Relaxed structures: In8PAs3Sb4

One point defect at a time was put into In8PAs3Sb4: In vacancy (site 5 of 8); As-on-Sb antisite (site 4 of 4). The perfect cell has 32 atoms. Its lattice was held, and the atoms relaxed.

A neutral In vacancy (site 5 of 8) in In8PAs3Sb4 (Pm), 32-atom cell, relaxed in r2SCAN:
31
Lattice="6.289 4.4584 0.0007 -6.289 4.4584 -0.0007 0.0021 -4.4584 17.8887" pbc="T T T"
In -3.335 2.222 1.904
In 2.954 2.236 1.905
Sb -1.64 4.458 2.027
Sb 4.67 4.458 1.965
In -0.203 0 4.436
Sb 1.501 2.225 4.357
Sb 1.501 6.692 4.357
In -0.191 4.458 4.458
As -1.682 0 6.64
In -3.174 2.209 6.69
In 3.115 2.249 6.691
As -1.693 4.458 6.667
In 0.158 4.458 8.536
In -0.257 0 8.883
Sb 1.57 2.135 9.082
Sb -4.719 2.323 9.082
Sb -1.83 0 11.243
In 3.306 1.724 11.46
In -2.983 2.734 11.459
Sb -0.126 4.458 13.207
In -0.047 0 13.441
As 1.508 -2.236 13.494
As 1.508 2.236 13.494
As 4.718 0 15.511
As -1.623 0 15.61
In -3.158 2.205 15.619
In 3.131 2.253 15.62
In -6.146 0 17.598
P 1.522 -2.211 17.657
In 0.082 0 17.652
P 1.522 2.211 17.657

A neutral In vacancy (site 5 of 8) in In8PAs3Sb4 (Pm), 32-atom cell, relaxed in PBEsol:
31
Lattice="6.2525 4.4389 0.0008 -6.2525 4.4389 -0.0008 0.0022 -4.4389 17.7988" pbc="T T T"
In -3.319 2.216 1.883
In 2.934 2.223 1.884
Sb 4.643 4.439 1.936
Sb -1.624 4.439 2.027
Sb 1.509 2.216 4.34
Sb 1.509 6.661 4.34
In -0.191 0 4.398
In -0.18 4.439 4.458
As -1.651 0 6.607
In -3.138 2.201 6.673
In 3.114 2.238 6.673
As -1.652 4.439 6.676
In 0.183 4.439 8.572
In -0.236 0 8.85
Sb 1.607 2.11 9.078
Sb -4.645 2.329 9.077
Sb -1.84 0 11.176
In 3.331 1.706 11.448
In -2.922 2.732 11.447
Sb -0.226 4.439 13.069
As 1.468 -2.236 13.388
In -0.047 0 13.358
As 1.468 2.236 13.388
As 4.648 0 15.405
As -1.631 0 15.514
In -3.173 2.191 15.518
In 3.08 2.248 15.519
In -6.122 0 17.477
P 1.498 -2.201 17.56
In 0.067 0 17.555
P 1.498 2.201 17.56

A neutral As-on-Sb antisite (site 4 of 4) in In8PAs3Sb4 (Pm), 32-atom cell, relaxed in r2SCAN:
32
Lattice="6.289 4.4584 0.0007 -6.289 4.4584 -0.0007 0.0021 -4.4584 17.8887" pbc="T T T"
In -3.27 2.229 1.938
In 3.012 2.229 2.006
Sb -1.563 4.459 2.106
Sb 4.726 4.458 2.107
Sb 1.585 6.688 4.399
In -0.12 -0.007 4.548
Sb 1.581 2.229 4.48
In -0.12 4.465 4.548
As -1.589 -0.003 6.75
In -3.043 2.229 6.698
As -1.589 4.461 6.75
In 3.198 2.229 6.83
In -0.011 0.093 8.883
In -0.011 4.366 8.883
Sb -4.71 2.229 8.977
As 1.573 2.229 8.964
In 2.993 2.229 11.249
Sb -1.569 -0.001 11.254
Sb -1.569 4.46 11.254
In -3.251 2.229 11.408
As 1.579 2.229 13.524
As 1.57 -2.229 13.618
In 0.067 -0.001 13.569
In 0.067 4.459 13.569
As -1.554 0 15.686
As 4.735 0 15.686
In -3.072 2.229 15.73
In 3.211 2.229 15.666
In -6.13 0.001 17.734
In 0.159 -0.001 17.735
P 1.576 2.229 17.695
P 1.577 -2.229 17.752

A neutral As-on-Sb antisite (site 4 of 4) in In8PAs3Sb4 (Pm), 32-atom cell, relaxed in PBEsol:
32
Lattice="6.2525 4.4389 0.0008 -6.2525 4.4389 -0.0008 0.0022 -4.4389 17.7988" pbc="T T T"
In -3.249 2.219 1.921
In 2.996 2.219 1.992
Sb -1.553 4.439 2.096
Sb 4.699 4.439 2.097
Sb 1.579 6.658 4.37
In -0.117 -0.007 4.524
Sb 1.573 2.219 4.454
In -0.117 4.446 4.524
As -1.582 -0.003 6.715
In -3.027 2.219 6.661
As -1.582 4.442 6.715
In 3.178 2.219 6.794
In -0.01 0.092 8.838
In -0.01 4.347 8.838
Sb -4.682 2.219 8.933
As 1.565 2.219 8.92
Sb -1.559 -0.002 11.196
In 2.976 2.219 11.194
Sb -1.559 4.441 11.196
In -3.232 2.219 11.354
In 0.066 0 13.502
As 1.568 2.219 13.458
In 0.066 4.439 13.502
As 1.557 -2.219 13.554
As -1.547 0 15.61
As 4.705 0 15.611
In 3.193 2.219 15.59
In -3.054 2.219 15.656
In -6.09 0.001 17.647
In 0.163 -0.001 17.648
P 1.562 2.219 17.604
P 1.564 -2.219 17.663
